Crystal record: MgGe2HgTe4 (P2/m)

This crystal was built from MgSn2HgTe4 (P2/m) by replacing Sn by Ge.

We optimised the atoms and lattice with plane-wave PBEsol in our DFT code, keeping the symmetry. For comparison we relaxed it with the machine-learned potential PET-OMat-S and r2SCAN (our DFT code).

Computing times, on virtual CPUs of a shared AMD EPYC server
Method | k-points | One run
PBEsol (our DFT code) | 5×8×5 | 70 s on 1 CPU
r2SCAN (our DFT code) | 5×8×5 | 70 s on 1 CPU
HSE06 (VASP) | 3×5×3 | not given
PET-OMat-S | n/a | under 1 s on 1 CPU
One run is the wall time to compute the 8-atom cell from scratch, at fixed geometry with those k-points, plus any analysis of its bands, orbitals and charges, which differs between methods.

A machine-learned potential finds that this structure, once disturbed, distorts and gains at least 11 meV per atom. The density of states is a broadened average over interpolated bands, and can be 20% or more from the value at the Fermi level itself.

The crystal is monoclinic (P2/m). Its primitive cell in POSCAR format:
MgGe2HgTe4
1.0
7.2705 0 0.0006
0 4.1944 0
-2.5667 0 6.8644
Mg Ge Te Hg
1 2 4 1
Direct
0 0 0
0.5 0.5 0
0.5 0 0.5
0.2558 0 0.7573
0.7442 0 0.2427
0.2572 0.5 0.2427
0.7428 0.5 0.7573
0 0.5 0.5

Formation energy (eV/atom): PBEsol gives −0.245, PET-OMat-S gives −0.233, r2SCAN gives −0.232
Volume per atom (Å³): PBEsol gives 26.17, PET-OMat-S gives 27.73, r2SCAN gives 27.13
Bulk modulus (GPa): PBEsol gives 55, PET-OMat-S gives 44, r2SCAN gives 51
Density of states at E_F (states/eV per atom): PBEsol gives 0.27, r2SCAN gives 0.25
Shear modulus (GPa): PBEsol gives 23, PET-OMat-S gives 17, r2SCAN gives 22
Debye temperature from elasticity (K): PBEsol gives 202, PET-OMat-S gives 176, r2SCAN gives 201
Highest phonon at Γ (cm⁻¹): PBEsol gives 204, PET-OMat-S gives 190, r2SCAN gives 201

It has no band gap in PBEsol.

At 0 K, PBEsol finds no imaginary vibration at the zone centre.